Relaxed structures: ScNbSe4

Biaxial strain was applied to ScNbSe4 in the (0001) plane. Positive strain is tensile. The atoms and the rest of the lattice relaxed, so that the only stress is the imposed one.

ScNbSe4 (P-6m2), relaxed in PBE+D3(BJ) (GPAW):
{"group": "P-6m2", "cell": {"a": 3.456, "c": 12.825}, "sites": [["Nb", "1c", "1/3", "2/3", 0], ["Sc", "1b", 0, 0, 0.5], ["Se", "2g", 0, 0, 0.1303], ["Se", "2h", "1/3", "2/3", 0.3598]]}

ScNbSe4 (P-6m2), -2.4% biaxial strain in the (0001) plane, relaxed in PBE+D3(BJ) (GPAW):
{"group": "P-6m2", "cell": {"a": 3.373, "c": 13.085}, "sites": [["Nb", "1c", "1/3", "2/3", 0], ["Sc", "1b", 0, 0, 0.5], ["Se", "2g", 0, 0, 0.13], ["Se", "2h", "1/3", "2/3", 0.3598]]}

ScNbSe4 (P-6m2), -1.2% biaxial strain in the (0001) plane, relaxed in PBE+D3(BJ) (GPAW):
{"group": "P-6m2", "cell": {"a": 3.414, "c": 12.945}, "sites": [["Nb", "1c", "1/3", "2/3", 0], ["Sc", "1b", 0, 0, 0.5], ["Se", "2g", 0, 0, 0.1302], ["Se", "2h", "1/3", "2/3", 0.3597]]}

ScNbSe4 (P-6m2), +1.2% biaxial strain in the (0001) plane, relaxed in PBE+D3(BJ) (GPAW):
{"group": "P-6m2", "cell": {"a": 3.497, "c": 12.711}, "sites": [["Nb", "1c", "1/3", "2/3", 0], ["Sc", "1b", 0, 0, 0.5], ["Se", "2g", 0, 0, 0.1304], ["Se", "2h", "1/3", "2/3", 0.3602]]}

ScNbSe4 (P-6m2), +2.4% biaxial strain in the (0001) plane, relaxed in PBE+D3(BJ) (GPAW):
{"group": "P-6m2", "cell": {"a": 3.539, "c": 12.476}, "sites": [["Nb", "1c", "1/3", "2/3", 0], ["Sc", "1b", 0, 0, 0.5], ["Se", "2g", 0, 0, 0.1315], ["Se", "2h", "1/3", "2/3", 0.3607]]}

ScNbSe4 (P-6m2), +2.4% biaxial strain in the (0001) plane, other dimensions held, relaxed in PBE+D3(BJ) (GPAW):
{"group": "P-6m2", "cell": {"a": 3.539, "c": 12.825}, "sites": [["Nb", "1c", "1/3", "2/3", 0], ["Sc", "1b", 0, 0, 0.5], ["Se", "2g", 0, 0, 0.1284], ["Se", "2h", "1/3", "2/3", 0.3625]]}
